Relaxed structures: As2SSe2

In As2SSe2, one As atom in 12 (next to 3 Se) was replaced by Si, Sn or Pb. All runs used one cell of 30 atoms, in which the atoms and the lattice relaxed.

As2SSe2 (P-1), relaxed in r2SCAN+D3(BJ):
{"group": "P-1", "cell": {"a": 3.437, "b": 9.154, "c": 9.252, "alpha": 76.0, "beta": 80.47, "gamma": 79.6}, "sites": [["As", "2i", 0.1652, 0.2997, 0.1186], ["As", "2i", 0.2858, 0.3838, 0.7091], ["S", "2i", 0.1057, 0.6989, 0.4221], ["Se", "2i", 0.2018, 0.173, 0.9175], ["Se", "2i", 0.3336, 0.8387, 0.7239]]}

Si substituting for As (next to 3 Se) in As2SSe2 (P-1), 1 in 12, relaxed in rVV10:
30
Lattice="5.5694 -2.5691 -7.9756 -4.8882 -2.5919 -8.2481 5.2044 9.2883 -0.7948" pbc="T T T"
S 4.942 0.902 -14.279
As 1.507 -3.336 -13.828
As 3.173 2.352 -13.686
As 1.307 -0.819 -11.512
As 4.802 -0.831 -11.537
As 3.033 4.873 -11.31
As 6.465 4.821 -11.179
S -0.447 0.62 -10.915
S 3.01 0.63 -10.865
Se 1.218 3.646 -10.212
Se 4.686 3.701 -9.915
Se 8.194 3.664 -9.882
Se -2.254 -2.163 -9.485
Se 4.719 -2.209 -9.478
Se 1.216 -2.184 -9.415
Se 1.124 6.274 -7.726
Se 8.111 6.32 -7.514
Se 4.592 6.451 -7.434
Se -2.255 0.439 -6.962
Se 1.154 0.442 -7.004
Se 4.695 0.42 -6.912
S 2.875 3.482 -6.212
S 6.345 3.501 -6.115
As 2.871 -0.699 -5.697
Si -0.529 -0.622 -5.638
As 1.107 4.919 -5.64
As 4.578 4.951 -5.486
As 2.72 1.768 -3.346
As 4.354 7.396 -3.286
S 0.97 3.202 -2.807

Sn substituting for As (next to 3 Se) in As2SSe2 (P-1), 1 in 12, relaxed in rVV10:
30
Lattice="5.6355 -2.6492 -8.1615 -4.8792 -2.6406 -8.4048 5.2078 9.2176 -0.7384" pbc="T T T"
S 5.054 0.754 -14.469
As 1.724 -3.342 -14.207
As 3.276 2.2 -13.889
As 1.256 -0.924 -11.663
As 4.748 -0.902 -11.62
As 2.877 4.71 -11.51
As 6.416 4.689 -11.378
S -0.531 0.512 -11.092
S 2.943 0.544 -10.998
Se 1.1 3.51 -10.275
Se 4.586 3.496 -10.233
Se 8.071 3.502 -10.008
Se -2.152 -2.295 -9.684
Se 1.325 -2.294 -9.575
Se 4.86 -2.324 -9.589
Se 4.718 6.122 -7.666
Se 1.247 6.192 -7.738
Se 8.238 6.194 -7.583
Se 1.463 0.459 -7.381
Se -2.225 0.464 -7.326
Se 4.881 0.368 -7.152
S 2.908 3.369 -6.205
S 6.444 3.365 -6.129
As 3.043 -0.672 -5.941
Sn -0.354 -0.629 -5.722
As 1.169 4.848 -5.642
As 4.666 4.846 -5.596
As 2.632 1.709 -3.362
As 4.219 7.281 -3.158
S 0.861 3.165 -2.777

Pb substituting for As (next to 3 Se) in As2SSe2 (P-1), 1 in 12, relaxed in rVV10:
30
Lattice="5.6034 -2.6737 -8.2755 -4.9213 -2.6659 -8.5741 5.2061 9.1585 -0.6806" pbc="T T T"
S 5.004 0.655 -14.642
As 1.719 -3.372 -14.495
As 3.224 2.107 -14.088
As 1.185 -0.983 -11.831
As 4.665 -0.935 -11.686
As 2.792 4.602 -11.632
As 6.329 4.605 -11.526
S -0.622 0.451 -11.283
S 2.853 0.507 -11.156
Se 0.997 3.432 -10.375
Se 4.506 3.406 -10.359
Se 7.994 3.413 -10.171
Se -2.141 -2.352 -9.88
Se 1.331 -2.347 -9.753
Se 4.867 -2.328 -9.646
Se 1.26 6.103 -7.814
Se 4.72 6.008 -7.721
Se 1.52 0.432 -7.598
Se -2.287 0.455 -7.6
Se 8.225 6.076 -7.643
Se 4.869 0.349 -7.208
S 2.88 3.3 -6.223
As 3.002 -0.711 -6.082
S 6.429 3.293 -6.126
Pb -0.39 -0.554 -5.822
As 1.142 4.784 -5.699
As 4.645 4.793 -5.629
As 2.593 1.675 -3.374
As 4.204 7.267 -3.094
S 0.809 3.153 -2.795
